Monoclinic HfZrTi2Ni4Ge4 from first principles

This crystal was derived from HfTiNi2Ge2 (R3m; itself made from TiPtGe by substitution) by replacing 50% of the Hf by Zr in an ordered pattern.

The geometry is from HSE06 (420 eV cutoff) under symmetry constraints. Values from r2SCAN, the machine-learned potential PET-OMat-S and r2SCAN+rVV10 follow a separate relaxation.

Computing times, on virtual CPUs of a shared AMD EPYC server
Method | k-points | One run
HSE06 | 4×2×2 | 2.1 min on 1 CPU
r2SCAN | 6×4×4 | 2.1 min on 1 CPU
r2SCAN+rVV10 | 6×4×4 | 81 s on 1 CPU
HISS | 4×2×2 | 2.2 min on 1 CPU
PET-OMat-S | n/a | under 1 s on 1 CPU
One run is the wall time to compute the 12-atom cell from scratch, at fixed geometry with those k-points, plus any analysis of its bands, orbitals and charges, which differs between methods. Semilocal runs correct the energies, forces and stresses of HSE06 and HISS for a coarse k-mesh, and a single run's time leaves them out.

The properties listed below are for a state with no moment on Ni. The HSE06 k-mesh is coarse, which can put its gap about 0.05 eV off.

The crystal is monoclinic (Pm). Its primitive cell in extended XYZ format, in Å:
12
Lattice="-2.0214 -3.5012 0 -6.0635 3.5007 0 2.0211 -1.1669 -6.6219" pbc="T T T"
Ti 0 0 -0.01
Ti -4.043 0 -0.01
Ni -0.001 0.001 -2.413
Ni -4.041 -0.001 -2.417
Ni 0 -2.334 -5.842
Ni -2.022 1.167 -5.84
Ge -4.037 2.331 -1.602
Ge -2.026 -1.164 -1.605
Ge -0.004 0.002 -5.034
Ge -4.038 -0.003 -5.029
Zr -6.064 1.167 -3.308
Hf -2.021 1.167 -3.31

Property | HSE06 | r2SCAN | PET-OMat-S | r2SCAN+rVV10
Band gap (eV) | 0.80 | 0.75 | n/a | 0.75
Formation energy (eV/atom) | −0.806 | −0.780 | −0.702 | −0.789
Volume per atom (Å³) | 15.62 | 15.71 | 15.99 | 15.57
Bulk modulus (GPa) | n/a | n/a | 137 | n/a
Harmonic-mean hole mass (m_e) | n/a | 0.65 | n/a | 0.66
Shear modulus (GPa) | n/a | n/a | 80 | n/a

At 0 K, HSE06 finds no imaginary vibration at the zone centre.